Relaxed structures: ScBiO4

Films of ScBiO4 with (001) faces were cut to different thicknesses. Each has the bulk's composition, and bare surfaces. Indices refer to the conventional cell of the ordered crystal (P2/c). The in-plane lattice was held at the bulk's, and all atoms relaxed.

ScBiO4 (P2/c), relaxed in HSE06:
{"group": "P2/c", "cell": {"a": 4.881, "b": 5.79, "c": 5.306, "beta": 91.42}, "sites": [["Bi", "2e", 0, 0.173, 0.75], ["O", "4g", 0.2263, 0.1066, 0.4256], ["O", "4g", 0.2722, 0.3933, 0.9181], ["Sc", "2f", 0.5, 0.3369, 0.25]]}

The (001) surface of ScBiO4 (P2/c), 5.3 Å film, relaxed in HSE06:
12
Lattice="4.8809 0 0 0 5.7906 0 0 0 17.5224" pbc="T T F"
O 3.445 0.311 6.625
O 3.926 3.171 6.605
Sc 2.638 1.91 7.479
Bi 4.632 4.775 7.517
O 0.914 0.748 8.101
O 1.435 3.7 8.144
O 3.324 2.091 9.378
O 3.846 5.043 9.421
Bi 0.128 1.016 10.005
Sc 2.122 3.881 10.043
O 0.834 2.619 10.917
O 1.315 5.479 10.898

The (001) surface of ScBiO4 (P2/c), 5.3 Å film, relaxed in PBEsol:
12
Lattice="4.9038 0 0 0 5.7897 0 0 0 17.5224" pbc="T T F"
O 3.412 0.307 6.623
O 3.976 3.127 6.589
Sc 2.644 1.917 7.488
Bi 4.648 4.768 7.512
O 0.911 0.764 8.071
O 1.475 3.686 8.142
O 3.307 2.103 9.381
O 3.871 5.025 9.451
Bi 0.134 1.022 10.01
Sc 2.138 3.872 10.035
O 0.806 2.663 10.933
O 1.37 5.482 10.899

The (001) surface of ScBiO4 (P2/c), 5.3 Å film, relaxed in r2SCAN:
12
Lattice="4.9041 0 0 0 5.803 0 0 0 17.5224" pbc="T T F"
O 3.419 0.299 6.626
O 3.974 3.147 6.598
Sc 2.639 1.919 7.477
Bi 4.659 4.783 7.507
O 0.906 0.766 8.085
O 1.468 3.706 8.141
O 3.315 2.097 9.381
O 3.877 5.037 9.438
Bi 0.124 1.02 10.016
Sc 2.143 3.884 10.045
O 0.809 2.656 10.924
O 1.363 5.504 10.897

The (001) surface of ScBiO4 (P2/c), 8.0 Å film, relaxed in HSE06:
18
Lattice="4.8809 0 0 0 5.7906 0 0 0 20.1799" pbc="T T F"
O 3.86 3.294 6.539
O 3.559 0.435 6.606
Sc 2.624 1.991 7.418
Bi 4.686 4.827 7.493
O 1.393 3.669 8.167
O 0.972 0.717 8.287
O 3.475 2.293 9.228
O 3.7 5.16 9.285
Bi 4.79 1.008 10.09
Sc 2.35 3.848 10.09
O 0.999 5.16 10.895
O 1.224 2.293 10.952
O 3.727 0.717 11.893
O 3.306 3.669 12.013
Bi 0.013 4.827 12.687
Sc 2.075 1.991 12.762
O 1.141 0.435 13.574
O 0.839 3.294 13.641

The (001) surface of ScBiO4 (P2/c), 8.0 Å film, relaxed in PBEsol:
18
Lattice="4.9038 0 0 0 5.7897 0 0 0 20.1799" pbc="T T F"
O 3.902 3.262 6.51
O 3.532 0.44 6.602
Sc 2.627 2.001 7.414
Bi 4.705 4.823 7.485
O 1.415 3.644 8.182
O 0.992 0.723 8.263
O 3.483 2.317 9.207
O 3.701 5.164 9.293
Bi 4.813 1.023 10.09
Sc 2.361 3.851 10.09
O 1.021 5.164 10.887
O 1.238 2.317 10.973
O 3.729 0.723 11.917
O 3.306 3.644 11.998
Bi 0.017 4.823 12.695
Sc 2.095 2.001 12.766
O 1.189 0.44 13.578
O 0.82 3.262 13.67

The (001) surface of ScBiO4 (P2/c), 8.0 Å film, relaxed in r2SCAN:
18
Lattice="4.9041 0 0 0 5.803 0 0 0 20.1799" pbc="T T F"
O 3.892 3.281 6.518
O 3.541 0.433 6.598
Sc 2.624 1.999 7.41
Bi 4.708 4.837 7.478
O 1.405 3.664 8.175
O 0.984 0.726 8.268
O 3.488 2.311 9.215
O 3.71 5.176 9.285
Bi 4.813 1.02 10.09
Sc 2.361 3.862 10.09
O 1.012 5.176 10.895
O 1.234 2.311 10.964
O 3.737 0.726 11.912
O 3.317 3.664 12.005
Bi 0.013 4.837 12.701
Sc 2.098 1.999 12.77
O 1.181 0.433 13.582
O 0.83 3.281 13.662

The (001) surface of ScBiO4 (P2/c), 10.6 Å film, relaxed in HSE06:
24
Lattice="4.8809 0 0 0 5.7906 0 0 0 22.8375" pbc="T T F"
O 3.855 3.253 6.534
O 3.585 0.399 6.603
Sc 2.638 1.939 7.426
Bi 4.678 4.777 7.501
O 1.387 3.616 8.171
O 1.007 0.644 8.299
O 3.48 2.244 9.225
O 3.724 5.114 9.3
Bi 4.832 0.98 10.093
Sc 2.301 3.819 10.073
O 1.223 2.276 10.979
O 0.993 5.152 11.028
O 3.645 0.639 11.81
O 3.416 3.514 11.859
Bi 4.688 4.811 12.745
Sc 2.338 1.972 12.765
O 0.915 0.677 13.537
O 1.159 3.547 13.613
O 3.632 5.146 14.538
O 3.252 2.175 14.666
Bi 4.841 1.013 15.337
Sc 2 3.851 15.411
O 1.054 5.392 16.235
O 0.784 2.537 16.303

The (001) surface of ScBiO4 (P2/c), 10.6 Å film, relaxed in PBEsol:
24
Lattice="4.9038 0 0 0 5.7897 0 0 0 22.8375" pbc="T T F"
O 3.894 3.225 6.501
O 3.56 0.406 6.595
Sc 2.641 1.951 7.419
Bi 4.694 4.775 7.492
O 1.406 3.59 8.178
O 1.031 0.644 8.277
O 3.483 2.269 9.203
O 3.727 5.117 9.308
Bi 4.855 0.998 10.092
Sc 2.308 3.825 10.065
O 1.232 2.308 11.003
O 1.021 5.155 11.024
O 3.64 0.635 11.814
O 3.428 3.481 11.834
Bi 4.709 4.792 12.745
Sc 2.352 1.965 12.772
O 0.934 0.672 13.529
O 1.178 3.521 13.635
O 3.629 5.146 14.56
O 3.254 2.2 14.659
Bi 4.87 1.015 15.346
Sc 2.02 3.839 15.418
O 1.1 5.383 16.243
O 0.766 2.565 16.336

The (001) surface of ScBiO4 (P2/c), 10.6 Å film, relaxed in r2SCAN:
24
Lattice="4.9041 0 0 0 5.803 0 0 0 22.8375" pbc="T T F"
O 3.886 3.242 6.508
O 3.566 0.398 6.589
Sc 2.636 1.95 7.412
Bi 4.699 4.789 7.482
O 1.397 3.611 8.172
O 1.017 0.652 8.277
O 3.486 2.261 9.209
O 3.735 5.128 9.296
Bi 4.851 0.994 10.09
Sc 2.312 3.834 10.067
O 1.226 2.3 10.99
O 1.012 5.169 11.024
O 3.648 0.634 11.814
O 3.435 3.503 11.847
Bi 4.714 4.809 12.748
Sc 2.349 1.969 12.77
O 0.926 0.675 13.541
O 1.175 3.542 13.629
O 3.643 5.151 14.56
O 3.264 2.192 14.666
Bi 4.866 1.014 15.356
Sc 2.025 3.853 15.425
O 1.095 5.405 16.249
O 0.775 2.561 16.329
